Relaxed structures: RuIr4

Films of RuIr4 with (10-11) faces were cut to different thicknesses. Each has the bulk's composition, and bare surfaces. Indices refer to the conventional cell of the ordered crystal (R-3m). On the cubic axes of the simpler crystal in which Ru and Ir aren't told apart, (10-11) is of the type {733}. The in-plane lattice was held at the bulk's, and all atoms relaxed.

RuIr4 (R-3m), relaxed in r2SCAN:
{"group": "R-3m", "cell": {"a": 2.707, "c": 33.257}, "sites": [["Ir", "6c", 0, 0, 0.2], ["Ir", "6c", 0, 0, 0.3989], ["Ru", "3a", 0, 0, 0]]}

RuIr4 (R-3m), relaxed in PBEsol:
{"group": "R-3m", "cell": {"a": 2.697, "c": 33.116}, "sites": [["Ir", "6c", 0, 0, 0.2], ["Ir", "6c", 0, 0, 0.3989], ["Ru", "3a", 0, 0, 0]]}

The (10-11) surface of RuIr4 (R-3m), 4.7 Å film, relaxed in r2SCAN:
10
Lattice="2.7067 0 0 -1.3533 11.113 0 0 0 17.1888" pbc="T T F"
Ir 0 2.048 6.494
Ir 0 4.438 7.336
Ru 1.353 0.09 7.516
Ir 1.353 6.648 7.634
Ir 1.353 9.149 8.408
Ir 1.353 2.459 8.781
Ir 1.353 4.96 9.554
Ru 0 0.405 9.673
Ir 0 7.17 9.853
Ir 0 9.56 10.695

The (10-11) surface of RuIr4 (R-3m), 4.7 Å film, relaxed in PBEsol:
10
Lattice="2.6969 0 0 -1.3485 11.0662 0 0 0 17.1888" pbc="T T F"
Ir 0 2.039 6.504
Ir 0 4.419 7.353
Ru 1.348 0.087 7.521
Ir 1.348 6.626 7.623
Ir 1.348 9.105 8.403
Ir 1.348 2.454 8.785
Ir 1.348 4.933 9.566
Ru 0 0.406 9.668
Ir 0 7.14 9.836
Ir 0 9.52 10.685

The (10-11) surface of RuIr4 (R-3m), 7.0 Å film, relaxed in r2SCAN:
15
Lattice="2.7067 0 0 -1.3533 11.113 0 0 0 19.5186" pbc="T T F"
Ir 0 2.229 6.666
Ir 1.353 6.743 7.17
Ru 1.353 0.187 7.523
Ir 0 4.631 7.783
Ir 1.353 9.15 8.315
Ir 1.353 2.443 8.882
Ir 0 7.005 9.382
Ru 0 0.33 9.759
Ir 1.353 4.768 10.136
Ir 0 9.33 10.636
Ir 0 2.623 11.204
Ir 1.353 7.142 11.735
Ru 1.353 0.473 11.995
Ir 0 5.03 12.349
Ir 1.353 9.544 12.853

The (10-11) surface of RuIr4 (R-3m), 7.0 Å film, relaxed in PBEsol:
15
Lattice="2.6969 0 0 -1.3485 11.0662 0 0 0 19.5186" pbc="T T F"
Ir 0 2.224 6.678
Ir 1.348 6.717 7.16
Ru 1.348 0.188 7.532
Ir 0 4.613 7.804
Ir 1.348 9.108 8.313
Ir 1.348 2.439 8.892
Ir 0 6.968 9.374
Ru 0 0.329 9.759
Ir 1.348 4.756 10.145
Ir 0 9.284 10.626
Ir 0 2.616 11.206
Ir 1.348 7.111 11.715
Ru 1.348 0.469 11.987
Ir 0 5.007 12.359
Ir 1.348 9.499 12.84

The (10-11) surface of RuIr4 (R-3m), 9.3 Å film, relaxed in r2SCAN:
20
Lattice="2.7067 0 0 -1.3533 11.113 0 0 0 21.8484" pbc="T T F"
Ir 0 2.213 6.659
Ir 1.353 6.724 7.116
Ru 1.353 0.177 7.535
Ir 0 4.629 7.793
Ir 1.353 9.124 8.278
Ir 1.353 2.472 8.871
Ir 0 6.992 9.347
Ru 0 0.308 9.772
Ir 1.353 4.794 10.207
Ir 0 9.337 10.673
Ir 0 2.601 11.175
Ir 1.353 7.144 11.642
Ru 1.353 0.517 12.077
Ir 0 4.946 12.501
Ir 1.353 9.466 12.978
Ir 1.353 2.814 13.57
Ir 0 7.31 14.056
Ru 0 0.648 14.314
Ir 1.353 5.214 14.732
Ir 0 9.725 15.19

The (10-11) surface of RuIr4 (R-3m), 9.3 Å film, relaxed in PBEsol:
20
Lattice="2.6969 0 0 -1.3485 11.0662 0 0 0 21.8484" pbc="T T F"
Ir 0 2.206 6.673
Ir 1.348 6.7 7.123
Ru 1.348 0.177 7.546
Ir 0 4.608 7.812
Ir 1.348 9.086 8.291
Ir 1.348 2.462 8.882
Ir 0 6.96 9.351
Ru 0 0.31 9.774
Ir 1.348 4.775 10.208
Ir 0 9.294 10.669
Ir 0 2.594 11.179
Ir 1.348 7.113 11.641
Ru 1.348 0.512 12.074
Ir 0 4.928 12.498
Ir 1.348 9.426 12.967
Ir 1.348 2.802 13.557
Ir 0 7.28 14.036
Ru 0 0.645 14.303
Ir 1.348 5.188 14.725
Ir 0 9.682 15.176
